Relaxed structures: Co2Ni2GeSi3

In Co2Ni2GeSi3, every Ni atom was replaced by Ru, Pd, Ir or Pt. Each began in the structure of Co2Ni2GeSi3, and the atoms and the lattice relaxed within its symmetry.

Co2Ni2GeSi3 (Pm), relaxed in PBEsol (VASP):
{"group": "Pm", "cell": {"a": 5.226, "b": 3.16, "c": 5.776, "beta": 90.07}, "sites": [["Co", "1a", 0.0118, 0, 0.8133], ["Co", "1a", 0.5004, 0, 0.6968], ["Ge", "1b", 0.8125, 0.5, 0.5802], ["Ni", "1b", 0.4913, 0.5, 0.3022], ["Ni", "1b", 0.9982, 0.5, 0.1897], ["Si", "1a", 0.1868, 0, 0.4317], ["Si", "1a", 0.6844, 0, 0.0656], ["Si", "1b", 0.3147, 0.5, 0.9204]]}

Co2Pd2GeSi3 (Pm), relaxed in PBEsol (VASP):
{"group": "Pm", "cell": {"a": 5.373, "b": 3.267, "c": 6.011, "beta": 90.11}, "sites": [["Co", "1a", 0.0133, 0, 0.1928], ["Co", "1a", 0.5001, 0, 0.2989], ["Ge", "1b", 0.8133, 0.5, 0.4003], ["Pd", "1b", 0.4957, 0.5, 0.6937], ["Pd", "1b", 0, 0.5, 0.8144], ["Si", "1a", 0.1819, 0, 0.5486], ["Si", "1a", 0.6809, 0, 0.9535], ["Si", "1b", 0.3148, 0.5, 0.0978]]}

Co2Pt2GeSi3 (Pm), relaxed in PBEsol (VASP):
{"group": "Pm", "cell": {"a": 5.306, "b": 3.4, "c": 5.926, "beta": 90.14}, "sites": [["Co", "1a", 0.0128, 0, 0.1964], ["Co", "1a", 0.5005, 0, 0.296], ["Ge", "1b", 0.8133, 0.5, 0.391], ["Pt", "1b", 0.001, 0.5, 0.8159], ["Pt", "1b", 0.4973, 0.5, 0.6937], ["Si", "1a", 0.1799, 0, 0.5555], ["Si", "1a", 0.6795, 0, 0.9469], ["Si", "1b", 0.3156, 0.5, 0.1047]]}

Co2Ir2GeSi3 (Pm), held on the lattice of Co2Ni2GeSi3, relaxed in PBEsol (VASP):
{"group": "Pm", "cell": {"a": 5.226, "b": 3.16, "c": 5.776, "beta": 90.07}, "sites": [["Co", "1a", 0.0187, 0, 0.8092], ["Co", "1a", 0.5047, 0, 0.6983], ["Ge", "1b", 0.8175, 0.5, 0.5965], ["Ir", "1b", 0.4891, 0.5, 0.3043], ["Ir", "1b", 0.992, 0.5, 0.187], ["Si", "1a", 0.1789, 0, 0.4519], ["Si", "1a", 0.6775, 0, 0.0454], ["Si", "1b", 0.3215, 0.5, 0.9074]]}
